Computed properties of Te8O (C2)

Te8O was modelled from Te8S (C2; itself made from Te by substitution) by replacing S by O.

PBEsol: plane-wave DFT (VASP), gave the structure
HSE06@PBE: hybrid DFT (GPAW), at the PBEsol geometry
TASK: meta-GGA DFT (GPAW), at the PBEsol geometry
PBE: plane-wave DFT (GPAW), relaxed for itself

Computing times, on virtual CPUs of a shared server
Method | k-points | One run
PBEsol (VASP) | 7×7×2 | not given
PBE (GPAW) | 7×7×2 | 2.5 min on 4 CPUs
TASK (GPAW) | 7×7×2 | 2.8 min on 8 CPUs
HSE06@PBE (GPAW) | 4×4×1 | 69 s on 4 CPUs
One run is the wall time to compute the 9-atom cell from scratch, at fixed geometry with those k-points, plus any analysis of its bands, orbitals and charges, which differs between methods.

The HSE06@PBE k-mesh misses a band edge, which was reached by a step of 0.18 eV along the PBEsol bands. Spin-orbit coupling is left out of the properties listed below, though the crystal holds Te. In PBEsol, the valence edge lies off the points of symmetry and was only roughly located, which at times puts the hole mass 10% or more off.

Property | Method and value
Band gap (eV) | PBEsol gives 0.30, HSE06@PBE gives 0.66, TASK gives 0.64, PBE gives 0.39
Formation energy (eV/atom) | PBEsol gives −0.095
Volume per atom (Å³) | PBEsol gives 29.02, PBE gives 31.79
Bulk modulus (GPa) | PBEsol gives 35
Harmonic-mean electron mass (m_e) | PBEsol gives 0.166
Harmonic-mean hole mass (m_e) | PBEsol gives 0.81
Shear modulus (GPa) | PBEsol gives 18
Debye temperature from elasticity (K) | PBEsol gives 176
Highest TO phonon at Γ (cm⁻¹) | PBEsol gives 426

In PBEsol the gap is indirect; the valence edge is mainly Te p; the conduction edge is mainly Te p. The machine-learned potential MACE-MPA-0 has no result, as it relaxes the crystal to another structure.

At 0 K, PBEsol finds no imaginary vibration at the zone centre.

The crystal is monoclinic, C2 (No. 5), with a = 7.396 Å, b = 4.298 Å, c = 16.435 Å, β = 91.1°. Its sites are O 2b (0, 0.127, 1/2); Te 4c (0.369, 0.377, 0.3044), 4c (0.341, 0.370, 0.5765), 4c (0.009, 0.305, 0.1822), 4c (0.147, 0.885, 0.0602).